Relaxed structures: SnGeO4

A uniaxial stress strained SnGeO4 along [001]. Positive strain is tensile. The atoms and the rest of the lattice relaxed, so that the only stress is the imposed one.

SnGeO4 (I-4m2), relaxed in PBE+D3(BJ) (CP2K):
{"group": "I-4m2", "cell": {"a": 3.919, "c": 9.862}, "sites": [["Ge", "2d", 0, 0.5, 0.75], ["O", "4e", 0, 0, 0.2139], ["O", "4f", 0, 0.5, 0.5586], ["Sn", "2a", 0, 0, 0]]}

SnGeO4 (I-4m2), -1.2% uniaxial strain along [001], relaxed in PBE (VASP):
{"group": "I-4m2", "cell": {"a": 3.937, "c": 9.699}, "sites": [["Ge", "2d", 0, 0.5, 0.75], ["O", "4e", 0, 0, 0.2154], ["O", "4f", 0, 0.5, 0.557], ["Sn", "2a", 0, 0, 0]]}

SnGeO4 (I-4m2), -1.2% uniaxial strain along [001], relaxed in r2SCAN (VASP):
{"group": "I-4m2", "cell": {"a": 3.878, "c": 9.57}, "sites": [["Ge", "2d", 0, 0.5, 0.75], ["O", "4e", 0, 0, 0.2171], ["O", "4f", 0, 0.5, 0.5563], ["Sn", "2a", 0, 0, 0]]}

SnGeO4 (I-4m2), -1.2% uniaxial strain along [001], relaxed in PBE+D3(BJ) (CP2K):
{"group": "I-4m2", "cell": {"a": 3.935, "c": 9.748}, "sites": [["Ge", "2d", 0, 0.5, 0.75], ["O", "4e", 0, 0, 0.215], ["O", "4f", 0, 0.5, 0.5574], ["Sn", "2a", 0, 0, 0]]}

SnGeO4 (I-4m2), +1.2% uniaxial strain along [001], relaxed in PBE (VASP):
{"group": "I-4m2", "cell": {"a": 3.905, "c": 9.935}, "sites": [["Ge", "2d", 0, 0.5, 0.75], ["O", "4e", 0, 0, 0.213], ["O", "4f", 0, 0.5, 0.5594], ["Sn", "2a", 0, 0, 0]]}

SnGeO4 (I-4m2), +1.2% uniaxial strain along [001], relaxed in r2SCAN (VASP):
{"group": "I-4m2", "cell": {"a": 3.849, "c": 9.803}, "sites": [["Ge", "2d", 0, 0.5, 0.75], ["O", "4e", 0, 0, 0.2146], ["O", "4f", 0, 0.5, 0.5588], ["Sn", "2a", 0, 0, 0]]}

SnGeO4 (I-4m2), +1.2% uniaxial strain along [001], relaxed in PBE+D3(BJ) (CP2K):
{"group": "I-4m2", "cell": {"a": 3.903, "c": 9.985}, "sites": [["Ge", "2d", 0, 0.5, 0.75], ["O", "4e", 0, 0, 0.2127], ["O", "4f", 0, 0.5, 0.5598], ["Sn", "2a", 0, 0, 0]]}

SnGeO4 (I-4m2), +2.4% uniaxial strain along [001], relaxed in PBE (VASP):
{"group": "I-4m2", "cell": {"a": 3.889, "c": 10.052}, "sites": [["Ge", "2d", 0, 0.5, 0.75], ["O", "4e", 0, 0, 0.2119], ["O", "4f", 0, 0.5, 0.5605], ["Sn", "2a", 0, 0, 0]]}

SnGeO4 (I-4m2), +2.4% uniaxial strain along [001], relaxed in r2SCAN (VASP):
{"group": "I-4m2", "cell": {"a": 3.834, "c": 9.919}, "sites": [["Ge", "2d", 0, 0.5, 0.75], ["O", "4e", 0, 0, 0.2135], ["O", "4f", 0, 0.5, 0.56], ["Sn", "2a", 0, 0, 0]]}

SnGeO4 (I-4m2), +2.4% uniaxial strain along [001], relaxed in PBE+D3(BJ) (CP2K):
{"group": "I-4m2", "cell": {"a": 3.888, "c": 10.103}, "sites": [["Ge", "2d", 0, 0.5, 0.75], ["O", "4e", 0, 0, 0.2116], ["O", "4f", 0, 0.5, 0.5609], ["Sn", "2a", 0, 0, 0]]}

SnGeO4 (I-4m2), +2.4% uniaxial strain along [001], other dimensions held, relaxed in PBE (VASP):
{"group": "I-4m2", "cell": {"a": 3.921, "c": 10.052}, "sites": [["Ge", "2d", 0, 0.5, 0.75], ["O", "4e", 0, 0, 0.2116], ["O", "4f", 0, 0.5, 0.5604], ["Sn", "2a", 0, 0, 0]]}

SnGeO4 (I-4m2), +2.4% uniaxial strain along [001], other dimensions held, relaxed in r2SCAN (VASP):
{"group": "I-4m2", "cell": {"a": 3.863, "c": 9.919}, "sites": [["Ge", "2d", 0, 0.5, 0.75], ["O", "4e", 0, 0, 0.2132], ["O", "4f", 0, 0.5, 0.5599], ["Sn", "2a", 0, 0, 0]]}

SnGeO4 (I-4m2), +2.4% uniaxial strain along [001], other dimensions held, relaxed in PBE+D3(BJ) (CP2K):
{"group": "I-4m2", "cell": {"a": 3.917, "c": 10.103}, "sites": [["Ge", "2d", 0, 0.5, 0.75], ["O", "4e", 0, 0, 0.2114], ["O", "4f", 0, 0.5, 0.5608], ["Sn", "2a", 0, 0, 0]]}
